Trigonal In4AlBP6 from first principles

This crystal was derived from Ga4AlBN6 (P3m1; itself made from GaN by substitution) by replacing Ga by In, then replacing N by P.

How was it computed?
We optimised the atoms and lattice with plane-wave PBEsol in Quantum ESPRESSO, keeping the symmetry. We then ran the hybrid r2SCAN0 (VASP) on the result. For comparison we relaxed it with the machine-learned potential PET-OMAD-S.

Computing times, on virtual CPUs of a shared server
Method | k-points | One run
PBEsol (Quantum ESPRESSO) | 7×7×1 | 3.8 min on 4 CPUs
LAK (VASP) | 7×7×1 | not given
r2SCAN0 (VASP) | 4×4×1 | not given
PET-OMAD-S | n/a | under 1 s on 1 CPU
One run is the wall time to compute the 12-atom cell from scratch, at fixed geometry with those k-points, plus any analysis of its bands, orbitals and charges, which differs between methods.

A machine-learned potential finds that this structure, once disturbed, distorts and gains at least 76 meV per atom. The formation energy's elemental references include orthorhombic P.

What does the calculation predict?
Property | PBEsol | r2SCAN0 | PET-OMAD-S
Band gap (eV) | 0.00 | 0.94 | n/a
Formation energy (eV/atom) | −0.069 | n/a | −0.069
Volume per atom (Å³) | 22.19 | n/a | 22.23
Bulk modulus (GPa) | n/a | n/a | 73

It has no band gap in PBEsol.

What is known of its stability?
At 0 K, PET-OMAD-S finds it unstable, with imaginary vibration in a supercell of 48 atoms (down to 78i cm⁻¹).

Where are the atoms?
The crystal is trigonal (P3m1). Its primitive cell in POSCAR format:
In4AlBP6
1.0
3.9451 0 0
-1.9726 3.4166 0
0 0 19.7588
B P Al In
1 6 1 4
Direct
0 0 0.512
0 0 0.3027
0.6667 0.3333 0.1253
0 0 0.6122
0.6667 0.3333 0.4817
0 0 0.9478
0.6667 0.3333 0.7702
0.6667 0.3333 0.651
0 0 0.1756
0.6667 0.3333 0.3533
0 0 0.8204
0.6667 0.3333 0.9978

Al has 4 P at 2.35 to 2.40 Å; In has 4 P at 2.48 to 2.54 Å; B has 4 P at 1.98 to 2.36 Å.